Relaxed structures: Mg2CdO3

Films of Mg2CdO3 with (010) faces were cut to different thicknesses. Each has the bulk's composition, and bare surfaces. Indices refer to the conventional cell of the ordered crystal (Immm). The in-plane lattice was held at the bulk's, and all atoms relaxed.

The (010) surface of Mg2CdO3 (Immm), 4.4 Å film, relaxed in PBEsol (Quantum ESPRESSO):
12
Lattice="3.0888 0 0 0 9.386 0 0 0 15.2238" pbc="T T F"
Cd 1.544 4.693 6.363
O 0 0 6.521
O 0 2.964 6.501
O 0 6.422 6.501
Mg 1.544 1.502 6.631
Mg 1.544 7.884 6.631
Mg 0 3.191 8.593
Mg 0 6.195 8.593
O 1.544 1.729 8.723
O 1.544 4.693 8.703
O 1.544 7.657 8.723
Cd 0 0 8.861

The (010) surface of Mg2CdO3 (Immm), 6.7 Å film, relaxed in PBEsol (Quantum ESPRESSO):
18
Lattice="3.0888 0 0 0 9.386 0 0 0 17.4476" pbc="T T F"
Cd 1.544 4.693 6.401
O 0 0 6.477
O 0 2.976 6.538
O 0 6.41 6.538
Mg 1.544 1.55 6.623
Mg 1.544 7.836 6.623
Cd 0 0 8.724
O 1.544 1.751 8.724
Mg 0 3.181 8.724
O 1.544 4.693 8.724
Mg 0 6.205 8.724
O 1.544 7.635 8.724
Mg 1.544 1.55 10.824
Mg 1.544 7.836 10.824
O 0 2.976 10.91
O 0 6.41 10.91
O 0 0 10.971
Cd 1.544 4.693 11.047

The (010) surface of Mg2CdO3 (Immm), 8.9 Å film, relaxed in PBEsol (Quantum ESPRESSO):
24
Lattice="3.0888 0 0 0 9.386 0 0 0 19.6714" pbc="T T F"
Cd 1.544 4.693 6.393
O 0 0 6.48
O 0 2.973 6.543
O 0 6.413 6.543
Mg 1.544 1.541 6.63
Mg 1.544 7.845 6.63
Cd 0 0 8.739
O 1.544 1.741 8.742
Mg 0 3.144 8.719
O 1.544 4.693 8.701
Mg 0 6.242 8.719
O 1.544 7.645 8.742
O 0 2.952 10.93
Cd 1.544 4.693 10.932
O 0 6.434 10.93
O 0 0 10.971
Mg 1.544 1.549 10.952
Mg 1.544 7.837 10.952
Mg 0 3.152 13.041
Mg 0 6.234 13.041
O 1.544 1.72 13.128
O 1.544 7.666 13.128
O 1.544 4.693 13.191
Cd 0 0 13.279
